LiSc2NbO6 (Pm)

LiSc2NbO6 was built from LiBi2NbO6 (Pm; itself made from PbTiO3 by substitution) by replacing Bi by Sc.

We optimised the atoms and lattice with plane-wave PBEsol in VASP, keeping the symmetry. We then ran r2SCAN+rVV10 (VASP) on the result. For comparison we relaxed it with the machine-learned potential SevenNet-0.

Computing times, on virtual CPUs of a shared server
Method | k-points | One run
PBEsol (VASP) | 5×6×3 | 2.9 min on 1 CPU
r2SCAN+rVV10 (VASP) | 5×6×3 | 4.6 min on 2 CPUs
SevenNet-0 | n/a | under 1 s on 1 CPU
One run is the wall time to compute the 10-atom cell from scratch, at fixed geometry with those k-points, plus any analysis of its bands, orbitals and charges, which differs between methods.

An atom moved by 1.0 Å as the cell relaxed, so its bonds may not be those that it was built with. The cell's proportions changed by 69% as it relaxed.

The crystal is monoclinic (Pm). Its primitive cell in POSCAR format:
LiSc2NbO6
1.0
0.6661 5.3166 0
0 0 3.4208
7.6941 2.0419 0
Li O Nb Sc
1 6 1 2
Direct
0.2196 0 0.5663
0.509 0.5 0.0003
0.368 0 0.2881
0.9804 0.5 0.1367
0.5339 0.5 0.5125
0.4021 0 0.7916
0.958 0.5 0.6483
0.5998 0.5 0.7268
0.5833 0.5 0.2446
0.2262 0 0.0849

Li has 6 O at 2.05 to 2.34 Å; Nb has 5 O at 1.78 to 2.05 Å.

Property | PBEsol | SevenNet-0 | r2SCAN+rVV10
Band gap (eV) | 3.70 | n/a | 4.20
Formation energy (eV/atom) | −3.044 | −2.957 | n/a
Volume per atom (Å³) | 13.53 | 14.16 | n/a
Bulk modulus (GPa) | n/a | 73 | n/a

In PBEsol the gap is nearly direct; the valence edge is mainly O p; the conduction edge is mainly Nb d and Sc d.

At 0 K, SevenNet-0 finds no imaginary vibration in a supercell of 80 atoms.